Relaxed structures: HfTiSi4

One point defect at a time was put into strained HfTiSi4: Si vacancy (next to 2 Hf, 6 Si and 2 Ti); Ti vacancy. The perfect cell has 30 atoms. Its lattice was held, and the atoms relaxed.

HfTiSi4 (Amm2), under -2.4% of biaxial strain in the (010) plane (on the ordered crystal's own axes), relaxed in PBE (VASP):
{"group": "Amm2", "cell": {"a": 3.53, "b": 3.676, "c": 13.791}, "sites": [["Hf", "2a", 0, 0, 0.1047], ["Si", "2a", 0, 0, 0.4341], ["Si", "2a", 0, 0, 0.7549], ["Si", "2b", 0.5, 0, 0.2572], ["Si", "2b", 0.5, 0, 0.5509], ["Ti", "2b", 0.5, 0, 0.8982]]}

A neutral Si vacancy (next to 2 Hf, 6 Si and 2 Ti) in HfTiSi4 (Amm2), under -2.4% of biaxial strain in the (010) plane (on the ordered crystal's own axes), 30-atom cell, relaxed in PBE (VASP):
29
Lattice="0 7.0595 -3.6764 -6.8954 -3.5298 1.8382 0 3.5298 7.3528" pbc="T T T"
Hf -5.465 3.525 -1.836
Si -3.358 5.33 -1.813
Si -0.917 7.06 -1.838
Si -6.193 1.77 0.008
Ti -1.4 1.771 0.008
Si -3.367 3.53 0
Ti -1.4 5.288 -0.008
Hf -5.471 0 1.838
Si -3.358 1.729 1.813
Hf -5.465 3.534 1.836
Si -0.874 3.545 1.839
Si -0.967 7.069 1.843
Si -3.356 5.287 1.883
Ti -1.384 1.758 3.629
Si -3.365 7.132 3.643
Si -6.193 -1.77 3.668
Si -3.37 0.06 3.731
Si -6.15 1.781 3.706
Si -3.365 3.457 3.71
Si -6.224 5.295 3.676
Ti -1.394 5.295 3.676
Ti -1.384 8.831 3.723
Hf -5.474 -0.027 5.514
Si -0.967 3.52 5.51
Hf -5.474 3.557 5.516
Si -3.356 5.302 5.47
Si -0.874 7.044 5.514
Si -6.15 1.749 7.323
Si -3.37 3.47 7.299

A neutral Ti vacancy in HfTiSi4 (Amm2), under -2.4% of biaxial strain in the (010) plane (on the ordered crystal's own axes), 30-atom cell, relaxed in PBE (VASP):
29
Lattice="0 7.0595 -3.6764 -6.8954 -3.5298 1.8382 0 3.5298 7.3528" pbc="T T T"
Si -0.972 6.993 -1.945
Hf -5.446 3.548 -1.849
Si -3.298 5.295 -1.844
Si -6.228 1.768 -0.026
Ti -1.382 1.78 -0.006
Si -3.376 3.531 0.011
Ti -1.381 5.297 -0.004
Hf -5.444 -0.01 1.838
Si -3.347 1.767 1.833
Hf -5.456 3.53 1.838
Si -0.881 3.53 1.838
Si -3.347 5.293 1.843
Si -0.972 7.126 1.945
Si -6.217 -1.789 3.682
Si -3.374 0 3.676
Si -6.217 1.789 3.671
Ti -1.381 1.762 3.68
Si -3.376 3.528 3.665
Si -6.228 5.291 3.702
Ti -1.382 5.279 3.682
Si -3.276 7.105 3.672
Si -0.973 7.142 5.39
Hf -5.444 0.01 5.515
Si -3.298 1.765 5.52
Hf -5.446 3.511 5.525
Si -3.356 5.295 5.515
Si -0.973 3.448 5.639
Si -6.283 1.765 7.353
Si -3.276 3.485 7.357
